ZnPt2Ga (I4/mmm)

ZnPt2Ga was modelled from MgPt2Ga (Fmmm) by replacing Mg by Zn.

Our DFT code relaxed the cell in r2SCAN, with our DFT code's soft PAW datasets, plane waves to 500 eV, Gaussian smearing of 0.1 eV. A copy was also relaxed with PBEsol (our DFT code).

Computing times, on virtual CPUs of a shared AMD EPYC server
Method | k-points | One run
r2SCAN (our DFT code) | 11×11×11 | 38 s on 1 CPU
PBEsol (our DFT code) | 11×11×11 | 28 s on 1 CPU
MS2 (VASP) | 11×11×11 | not given
mBEEF (VASP) | 11×11×11 | not given
HSE06 (our DFT code) | 9×9×9 | 38 s on 4 CPUs
HISS (our DFT code) | 9×9×9 | 38 s on 4 CPUs
One run is the wall time to compute the 4-atom cell from scratch, at fixed geometry with those k-points, plus any analysis of its bands, orbitals and charges, which differs between methods.

The plasma energy is the unscreened one, from the bands' slopes on the Fermi surface, which was sampled on a fine grid of its own, and not on the k-mesh. It is not the plasmon's energy, which is shifted by transitions between bands. Among metals that have been measured, Drude fits to optical data mostly come within 10% of such values for simple and noble metals. They are up to about 40% lower for transition metals and their compounds, and lower still for strongly correlated ones. The mean over directions is a root mean square, and can be far from the value in any one direction: here the values in the basal plane and along c differ by a factor of up to 1.6. Spin-orbit coupling can matter with Pt: in tests on metals with 5d elements, it lowered the plasma energy by 5% typically and 17% at most. The product ρλ of resistivity and mean free path follows from the Fermi surface alone, which was sampled on a fine grid of its own, and not on the k-mesh. It assumes one mean free path λ for all electrons, and gives neither ρ nor λ by itself. The smaller it is, the less resistivity a thin film's or wire's surfaces add. As a guide to real films it is rough: among metals that have been measured, fits to resistivity against thickness match it for some, and are larger for most, at times tenfold. The mean over directions is a harmonic one, and can be far from the value in any one direction: here the values in the basal plane and along c differ by a factor of up to 2.4. Spin-orbit coupling can matter with Pt: in tests on W and Pt, it raised ρλ by 10 to 25%.

{"space_group": "I4/mmm (No. 139)", "abc_angstrom": [4, 4, 7.2], "angles": [90, 90, 90], "sites": [["Zn", "2a", 0, 0, 0], ["Ga", "2b", 0, 0, 0.5], ["Pt", "4d", 0, 0.5, 0.25]]}

At 0 K, PBEsol finds an imaginary vibration in a supercell of 256 atoms, which may only come from too few k-points.

Formation energy (eV/atom): r2SCAN gives −0.613, PBEsol gives −0.581
Volume per atom (Å³): r2SCAN gives 14.40, PBEsol gives 14.23
Drude plasma energy (mean over directions), in eV: r2SCAN gives 7.47, PBEsol gives 7.30
Resistivity times mean free path, ρλ (mean over directions), in 10⁻¹⁶ Ω m²: r2SCAN gives 11.2, PBEsol gives 11.1

It has no band gap in r2SCAN, and the states at the Fermi level are mainly Pt d and Ga p. It has none in HSE06 or HISS either.